Relaxed structures: SrCaMo2O8

In SrCaMo2O8, one Mo atom in 8 (site 1 of 2) was replaced by Ta or W. All runs used one cell of 48 atoms, in which the atoms and the lattice relaxed.

SrCaMo2O8 (I-4m2), relaxed in HSE06:
{"group": "I-4m2", "cell": {"a": 7.547, "c": 6.724}, "sites": [["Ca", "2c", 0, 0.5, 0.25], ["Mo", "2b", 0, 0, 0.5], ["Mo", "2d", 0, 0.5, 0.75], ["O", "8i", 0, 0.1852, 0.3417], ["O", "8i", 0, 0.3194, 0.9137], ["Sr", "2a", 0, 0, 0]]}

Ta substituting for Mo (site 1 of 2) in SrCaMo2O8 (I-4m2), 1 in 8, spin-polarized, relaxed in HSE06:
{"group": "I-42m", "cell": {"a": 10.683, "c": 13.513}, "sites": [["Ca", "8i", 0.2492, 0.2492, 0.8731], ["Mo", "2a", 0, 0, 0], ["Mo", "4d", 0, 0.5, 0.25], ["Mo", "8i", 0.2496, 0.2496, 0.6232], ["O", "8i", 0.0924, 0.0924, 0.921], ["O", "8i", 0.0971, 0.0971, 0.4168], ["O", "8i", 0.1589, 0.1589, 0.7043], ["O", "8i", 0.1601, 0.1601, 0.2043], ["O", "16j", 0.092, 0.4069, 0.8288], ["O", "16j", 0.1595, 0.3403, 0.542], ["Sr", "4c", 0, 0.5, 0], ["Sr", "4e", 0, 0, 0.2481], ["Ta", "2b", 0, 0, 0.5]]}

Ta substituting for Mo (site 1 of 2) in SrCaMo2O8 (I-4m2), 1 in 8, spin-polarized, relaxed in PBEsol:
{"group": "I-42m", "cell": {"a": 10.629, "c": 13.374}, "sites": [["Ca", "8i", 0.2499, 0.2499, 0.3735], ["Mo", "2a", 0, 0, 0], ["Mo", "4d", 0, 0.5, 0.25], ["Mo", "8i", 0.2497, 0.2497, 0.6229], ["O", "8i", 0.0937, 0.0937, 0.9197], ["O", "8i", 0.0979, 0.0979, 0.4157], ["O", "8i", 0.1581, 0.1581, 0.7059], ["O", "8i", 0.1592, 0.1592, 0.2057], ["O", "16j", 0.0931, 0.4056, 0.8302], ["O", "16j", 0.1587, 0.3413, 0.5401], ["Sr", "4c", 0, 0.5, 0], ["Sr", "4e", 0, 0, 0.2489], ["Ta", "2b", 0, 0, 0.5]]}

Ta substituting for Mo (site 1 of 2) in SrCaMo2O8 (I-4m2), 1 in 8, spin-polarized, relaxed in r2SCAN:
{"group": "I-42m", "cell": {"a": 10.658, "c": 13.472}, "sites": [["Ca", "8i", 0.2495, 0.2495, 0.8733], ["Mo", "2a", 0, 0, 0], ["Mo", "4d", 0, 0.5, 0.25], ["Mo", "8i", 0.2497, 0.2497, 0.6231], ["O", "8i", 0.0934, 0.0934, 0.9203], ["O", "8i", 0.0976, 0.0976, 0.4165], ["O", "8i", 0.1583, 0.1583, 0.7053], ["O", "8i", 0.1596, 0.1596, 0.2054], ["O", "16j", 0.0927, 0.4058, 0.8296], ["O", "16j", 0.159, 0.3409, 0.0408], ["Sr", "4c", 0, 0.5, 0], ["Sr", "4e", 0, 0, 0.2487], ["Ta", "2b", 0, 0, 0.5]]}

W substituting for Mo (site 1 of 2) in SrCaMo2O8 (I-4m2), 1 in 8, relaxed in HSE06:
{"group": "I-42m", "cell": {"a": 10.672, "c": 13.464}, "sites": [["Ca", "8i", 0.2498, 0.2498, 0.3748], ["Mo", "2a", 0, 0, 0], ["Mo", "4d", 0, 0.5, 0.25], ["Mo", "8i", 0.25, 0.25, 0.6248], ["O", "8i", 0.0926, 0.0926, 0.9209], ["O", "8i", 0.0935, 0.0935, 0.4202], ["O", "8i", 0.1595, 0.1595, 0.7063], ["O", "8i", 0.1598, 0.1598, 0.2066], ["O", "16j", 0.0925, 0.4073, 0.8291], ["O", "16j", 0.1597, 0.3403, 0.5431], ["Sr", "4c", 0, 0.5, 0], ["Sr", "4e", 0, 0, 0.2492], ["W", "2b", 0, 0, 0.5]]}

W substituting for Mo (site 1 of 2) in SrCaMo2O8 (I-4m2), 1 in 8, relaxed in PBEsol:
{"group": "I-42m", "cell": {"a": 10.62, "c": 13.331}, "sites": [["Ca", "8i", 0.2498, 0.2498, 0.3748], ["Mo", "2a", 0, 0, 0], ["Mo", "4d", 0, 0.5, 0.25], ["Mo", "8i", 0.2499, 0.2499, 0.6248], ["O", "8i", 0.0938, 0.0938, 0.9195], ["O", "8i", 0.0945, 0.0945, 0.419], ["O", "8i", 0.1586, 0.1586, 0.7081], ["O", "8i", 0.1589, 0.1589, 0.2084], ["O", "16j", 0.0937, 0.4061, 0.8305], ["O", "16j", 0.1588, 0.3411, 0.5413], ["Sr", "4c", 0, 0.5, 0], ["Sr", "4e", 0, 0, 0.2493], ["W", "2b", 0, 0, 0.5]]}

W substituting for Mo (site 1 of 2) in SrCaMo2O8 (I-4m2), 1 in 8, relaxed in r2SCAN:
{"group": "I-42m", "cell": {"a": 10.648, "c": 13.429}, "sites": [["Ca", "8i", 0.2498, 0.2498, 0.3748], ["Mo", "2a", 0, 0, 0], ["Mo", "4d", 0, 0.5, 0.25], ["Mo", "8i", 0.25, 0.25, 0.6248], ["O", "8i", 0.0935, 0.0935, 0.9201], ["O", "8i", 0.0941, 0.0941, 0.4197], ["O", "8i", 0.159, 0.159, 0.7075], ["O", "8i", 0.1593, 0.1593, 0.2078], ["O", "16j", 0.0934, 0.4064, 0.8299], ["O", "16j", 0.1592, 0.3408, 0.5419], ["Sr", "4c", 0, 0.5, 0], ["Sr", "4e", 0, 0, 0.2494], ["W", "2b", 0, 0, 0.5]]}
